Relaxed structures: ScAl3N4

In ScAl3N4, one Sc atom in 4 (site 2 of 2) was replaced by Mg, Ca or Hf. All runs used one cell of 32 atoms, in which the atoms and the lattice relaxed.

ScAl3N4 (Cm), relaxed in PBE (VASP):
{"group": "Cm", "cell": {"a": 21.095, "b": 3.224, "c": 5.64, "beta": 105.31}, "sites": [["Al", "2a", 0.1243, 0.5, 0.2821], ["Al", "2a", 0.1247, 0, 0.8014], ["Al", "2a", 0.2523, 0.5, 0.0866], ["Al", "2a", 0.3747, 0, 0.0443], ["Al", "2a", 0.3762, 0.5, 0.5385], ["Al", "2a", 0.4991, 0, 0.8336], ["N", "2a", 0.0305, 0, 0.7218], ["N", "2a", 0.0324, 0.5, 0.1725], ["N", "2a", 0.1455, 0, 0.4817], ["N", "2a", 0.1567, 0.5, 0.9902], ["N", "2a", 0.2807, 0, 0.9645], ["N", "2a", 0.2829, 0.5, 0.4311], ["N", "2a", 0.4013, 0.5, 0.233], ["N", "2a", 0.4031, 0, 0.7368], ["Sc", "2a", 0.0051, 0, 0.3381], ["Sc", "2a", 0.2503, 0, 0.5839]]}

Mg substituting for Sc (site 2 of 2) in ScAl3N4 (Cm), 1 in 4, spin-polarized, relaxed in PBE (VASP):
32
Lattice="-0.0002 6.4266 0.0001 1.4605 3.2132 -5.4121 -10.5807 1.6069 0.0444" pbc="T T T"
N -1.879 4.825 -5.338
N -1.881 8.028 -5.34
N -4.542 6.426 -5.187
N -4.545 9.641 -5.204
Al -9.326 6.45 -4.464
Al -9.322 9.617 -4.464
Al -1.476 3.212 -4.318
Al -1.472 6.428 -4.318
N 0.416 3.212 -3.952
N -7.46 6.432 -3.953
N -7.451 9.635 -3.952
N 0.405 6.427 -3.892
Sc -4.466 3.211 -3.144
Sc -4.424 6.429 -3.122
Al -7.177 4.823 -2.885
Al -7.181 8.03 -2.874
N -2.412 3.213 -2.608
N -2.349 6.427 -2.566
N -5.359 4.827 -2.315
N -5.368 8.026 -2.307
Mg 0.473 3.213 -1.851
Sc 0.353 6.427 -1.813
Al -2.208 1.636 -1.509
Al -2.209 4.791 -1.509
N -8.123 4.818 -1.234
N -8.177 8.035 -1.227
N -0.432 1.651 -0.933
N -0.431 4.776 -0.933
Al -5.218 1.608 -0.44
Al -5.223 4.819 -0.445
Al -7.877 3.219 -0.213
Al -7.878 6.421 -0.221

Ca substituting for Sc (site 2 of 2) in ScAl3N4 (Cm), 1 in 4, spin-polarized, relaxed in PBE (VASP):
32
Lattice="-0.0024 6.4744 -0.0018 1.4535 3.2382 -5.4556 -10.6428 1.6224 0.0164" pbc="T T T"
N -1.92 4.876 -5.413
N -1.946 8.075 -5.41
N -4.575 6.463 -5.227
N -4.556 9.726 -5.229
Al -9.387 6.535 -4.55
Al -9.387 9.649 -4.536
Al -1.551 3.235 -4.439
Al -1.507 6.478 -4.364
N 0.378 3.23 -4.203
N -7.523 6.478 -3.98
N -7.522 9.707 -3.983
N 0.379 6.468 -3.895
Sc -4.454 3.231 -3.163
Sc -4.47 6.483 -3.164
Al -7.182 4.855 -2.899
Al -7.225 8.093 -2.892
N -2.369 3.242 -2.647
N -2.411 6.481 -2.62
N -5.362 4.852 -2.353
N -5.406 8.099 -2.336
Ca 0.426 3.259 -1.965
Sc 0.365 6.481 -1.777
Al -2.236 1.626 -1.535
Al -2.263 4.86 -1.535
N -8.063 4.858 -1.207
N -8.214 8.091 -1.225
N -0.486 1.598 -0.912
N -0.516 4.901 -0.892
Al -5.25 1.629 -0.455
Al -5.289 4.847 -0.468
Al -7.893 3.245 -0.209
Al -7.882 6.469 -0.209

Hf substituting for Sc (site 2 of 2) in ScAl3N4 (Cm), 1 in 4, spin-polarized, relaxed in PBE (VASP):
32
Lattice="0 6.4589 0.0027 1.4661 3.2272 -5.4398 -10.6067 1.6147 0.0492" pbc="T T T"
N -1.912 4.845 -5.377
N -1.868 8.068 -5.374
N -4.548 6.465 -5.223
N -4.525 9.677 -5.208
Al 1.221 4.857 -4.53
Al -1.511 3.237 -4.367
Al -9.367 9.668 -4.407
Al -1.481 6.447 -4.345
N -7.489 6.456 -3.981
N -7.445 9.686 -3.971
N 0.366 3.26 -3.943
N 0.374 6.425 -3.941
Sc -4.446 3.232 -3.141
Sc -4.446 6.453 -3.15
Al -7.176 4.839 -2.91
Al -7.18 8.075 -2.892
N -2.369 3.233 -2.602
N -2.387 6.452 -2.596
N -5.379 4.846 -2.318
N -5.36 8.069 -2.327
Hf 0.418 3.172 -1.87
Sc 0.437 6.525 -1.858
Al -2.264 1.608 -1.52
Al -2.184 4.848 -1.505
N -8.176 4.867 -1.227
N -8.122 8.056 -1.213
N -0.502 1.637 -0.916
N -0.385 4.819 -0.912
Al -5.247 1.615 -0.452
Al -5.213 4.843 -0.444
Al -7.877 3.217 -0.215
Al -7.862 6.471 -0.186

Hf substituting for Sc (site 2 of 2) in ScAl3N4 (Cm), 1 in 4, spin-polarized, relaxed in r2SCAN (VASP):
32
Lattice="-0.0003 6.4156 0.0027 1.4552 3.2055 -5.4061 -10.5316 1.6044 0.0482" pbc="T T T"
N -1.903 4.811 -5.345
N -1.857 8.013 -5.341
N -4.516 6.422 -5.197
N -4.498 9.612 -5.182
Al 1.213 4.824 -4.504
Al -9.303 9.604 -4.374
Al -1.499 3.215 -4.342
Al -1.469 6.401 -4.32
N -7.433 6.414 -3.955
N 0.361 3.244 -3.927
N 0.37 6.376 -3.927
N -7.388 9.623 -3.943
Sc -4.418 3.212 -3.124
Sc -4.415 6.41 -3.132
Al -7.125 4.808 -2.888
Al -7.128 8.023 -2.871
N -2.345 3.21 -2.586
N -2.361 6.408 -2.578
N -5.345 4.816 -2.298
N -5.326 8.014 -2.307
Hf 0.412 3.144 -1.865
Sc 0.43 6.489 -1.854
Al -2.248 1.598 -1.508
Al -2.162 4.814 -1.492
N -8.119 4.835 -1.219
N -8.061 8.003 -1.204
N -0.506 1.63 -0.904
N -0.383 4.783 -0.899
Al -5.212 1.603 -0.45
Al -5.176 4.812 -0.441
Al -7.821 3.197 -0.214
Al -7.812 6.428 -0.186
